Monoclinic TiGeN2O from first principles

TiGeN2O was modelled from Ti2N2O (Cmc21; itself made from Si2N2O by substitution) by replacing 50% of the Ti by Ge in an ordered pattern.

We optimised the atoms and lattice with plane-wave PBEsol in GPAW, keeping the symmetry. We then ran the hybrid HSE06 (VASP) on the result. For comparison we relaxed it with the machine-learned potential MACE-MPA-0.

Computing times, on virtual CPUs of a shared server
Method | k-points | One run
PBEsol (GPAW) | 5×5×4 | 5.1 min on 4 CPUs
mBJ (VASP) | 5×5×4 | not given
HSE06 (VASP) | 3×3×3 | not given
MACE-MPA-0 | n/a | 1 s on 1 CPU
One run is the wall time to compute the 10-atom cell from scratch, at fixed geometry with those k-points, plus any analysis of its bands, orbitals and charges, which differs between methods.

In PBEsol, the valence edge lies off the points of symmetry and was only roughly located, which at times puts the hole mass 10% or more off.

The crystal is monoclinic (Cc). Its primitive cell in extended XYZ format, in Å:
10
Lattice="4.9147 0.0025 -3.0075 4.9147 0.0025 3.0075 -0.0027 -5.2527 0" pbc="T T T"
N 2.136 -2.045 -0.728
N 7.646 -4.601 0.76
N 2.135 -4.671 0.728
N 7.648 -1.974 -0.76
O 4.934 -4.117 1.777
O 4.936 -1.49 -1.777
Ge 1.746 -3.838 -0.879
Ge 1.748 -1.212 0.879
Ti 8.102 -1.184 0.918
Ti 8.101 -3.811 -0.918

Ti has 3 N at 1.90 to 1.92 and 1 O at 1.80 Å; Ge has 3 N at 1.84 to 1.85 and 1 O at 1.78 Å.

At 0 K, MACE-MPA-0 finds no imaginary vibration in a supercell of 80 atoms. Its PBEsol energy of mixing from Ti2N2O and Ge2N2O in the Cmc21 structure is +33 meV/atom.

Band gap (eV): PBEsol gives 2.58, HSE06 gives 3.93
Formation energy (eV/atom): PBEsol gives −1.191, MACE-MPA-0 gives −1.225
Volume per atom (Å³): PBEsol gives 15.53, MACE-MPA-0 gives 15.87
Bulk modulus (GPa): MACE-MPA-0 gives 59
Harmonic-mean hole mass (m_e): PBEsol gives 1.87

In PBEsol the gap is indirect; the valence edge is mainly N p and O p; the conduction edge is mainly Ti d.